Crystal record: BaCa2ZnSi2O8 (P-3m1)

BaCa2ZnSi2O8 was derived from BaCa2MgSi2O8 (P-3m1) by replacing Mg by Zn.

How was it computed?
The geometry is from r2SCAN (VASP, 520 eV cutoff) under symmetry constraints. Single-point runs followed with the hybrid HSE06 (VASP). Values from PBEsol (VASP) follow a separate relaxation.

Computing times, on virtual CPUs of a shared Intel Xeon server
Method | k-points | One run
r2SCAN (VASP) | 7×7×5 | 4 min on 6 CPUs
PBEsol (VASP) | 7×7×5 | 3.1 min on 2 CPUs
MGGAC (VASP) | 7×7×5 | 7.8 min on 2 CPUs
HSE06 (VASP) | 4×4×3 | 16 min on 16 CPUs
HSE06+BSE (VASP) | 5×5×3 | 13 min on 16 CPUs
One run is the wall time to compute the 14-atom cell from scratch, at fixed geometry with those k-points, plus any analysis of its bands, orbitals and charges, which differs between methods. The time of a method with +BSE in its name includes its semilocal bands and screening, but not the run whose gap it borrows.

A machine-learned potential finds that this structure, once disturbed, distorts and gains at least 31 meV per atom.

What does the calculation predict?
Property | r2SCAN | HSE06 | PBEsol
Band gap (eV) | 5.38 | 6.36 | 4.52
Formation energy (eV/atom) | −3.044 | n/a | −2.850
Volume per atom (Å³) | 12.53 | n/a | 12.41
Harmonic-mean electron mass (m_e) | 0.418 | n/a | 0.401

In r2SCAN the gap is direct; the valence edge is mainly O p; the conduction edge is mainly O s and Zn s. Excitons were added by the Bethe-Salpeter equation (HSE06+BSE, in VASP), on PBEsol bands moved rigidly to the gap of HSE06. The equation's k-mesh and limited bands can put its refractive index 5% off, or 10% near the absorption edge. HSE06's gap is often 1 to 3 eV too narrow in a wide-gap crystal, and about 1 eV in a thin film, which puts the excitons too low by as much, and an index up to 15% too high. In HSE06+BSE, the mean refractive index at 589 nm is 1.89.

What is known of its stability?
At 0 K, the machine-learned potential SevenNet-0 finds it unstable, with imaginary vibration at the zone centre (down to 177i cm⁻¹).

Where are the atoms?
{"space_group": "P-3m1 (No. 164)", "abc_angstrom": [5.461, 5.461, 6.794], "angles": [90, 90, 120], "sites": [["O", "2d", 0.3333, 0.6667, 0.0166], ["O", "6i", 0.352, 0.176, 0.3201], ["Zn", "1b", 0, 0, 0.5], ["Si", "2d", 0.6667, 0.3333, 0.2199], ["Ca", "2d", 0.3333, 0.6667, 0.3465], ["Ba", "1a", 0, 0, 0]]}

Ba has 6 O at 2.74 Å; Zn has 6 O at 2.07 Å; Si has 4 O at 1.61 to 1.64 Å.